Relaxed structures: SrPbH4

In SrPbH4, every Sr atom was replaced by Ca or Ba. Each began in the structure of SrPbH4, and the atoms and the lattice relaxed within its symmetry.

BaPbH4 (P-6m2), held on the lattice of SrPbH4, relaxed in LDA (VASP):
{"group": "P-6m2", "cell": {"a": 3.984, "c": 5.248}, "sites": [["Ba", "1f", "2/3", "1/3", 0.5], ["H", "1d", "1/3", "2/3", 0.5], ["H", "1e", "2/3", "1/3", 0], ["H", "2g", 0, 0, 0.2298], ["Pb", "1c", "1/3", "2/3", 0]]}
